Ag2Au6Al (Immm)

This crystal was modelled from Ag8Al (I4/mmm) by replacing 75% of the Ag by Au in an ordered pattern.

We optimised the atoms and lattice with plane-wave r2SCAN in our DFT code, keeping the symmetry. For comparison we relaxed it with PBEsol (our DFT code) and the machine-learned potential PET-OMAD-S.

Computing times, on virtual CPUs of a shared AMD EPYC server
Method | k-points | One run
r2SCAN (our DFT code) | 8×8×8 | 2.2 min on 1 CPU
PBEsol (our DFT code) | 8×8×8 | 75 s on 1 CPU
r2SCAN+SOC (our DFT code) | 8×8×8 | 92 s on 4 CPUs
HSE06 (our DFT code) | 8×8×8 | 70 s on 16 CPUs
PET-OMAD-S | n/a | under 1 s on 1 CPU
One run is the wall time to compute the 9-atom cell from scratch, at fixed geometry with those k-points, plus any analysis of its bands, orbitals and charges, which differs between methods.

r2SCAN: This metal's shear constants change too much with the k-mesh or smearing to give. The density of states is a broadened average over interpolated bands, and can be 20% or more from the value at the Fermi level itself.

Property | Method and value
Formation energy (eV/atom) | r2SCAN gives −0.119, PBEsol gives −0.135, PET-OMAD-S gives −0.126
Volume per atom (Å³) | r2SCAN gives 17.14, PBEsol gives 16.67, PET-OMAD-S gives 16.64
Bulk modulus (GPa) | r2SCAN gives 140, PBEsol gives 156, PET-OMAD-S gives 142
Density of states within 0.4 eV of E_F (states/eV per atom) | r2SCAN gives 0.29, PBEsol gives 0.31

It has no band gap in r2SCAN, and the states at the Fermi level are mainly Au s, Au d and Al p. It has none in HSE06 either. VdW-DF2 in the program VASP has no result, as it relaxes the crystal to another structure.

At 0 K, PBEsol finds no imaginary vibration at the zone centre.

The crystal is orthorhombic (Immm). Its primitive cell in POSCAR format:
Ag2Au6Al
1.0
-4.4103 4.3727 1.9998
4.4103 -4.3727 1.9998
4.4103 4.3727 -1.9998
Al Au Ag
1 6 2
Direct
0 0 0
0.3392 0.3372 0.6764
0.6608 0.6628 0.3236
0.3392 0.6628 0.002
0.6608 0.3372 0.998
0.3296 0 0.3296
0.6704 0 0.6704
0 0.3338 0.3338
0 0.6662 0.6662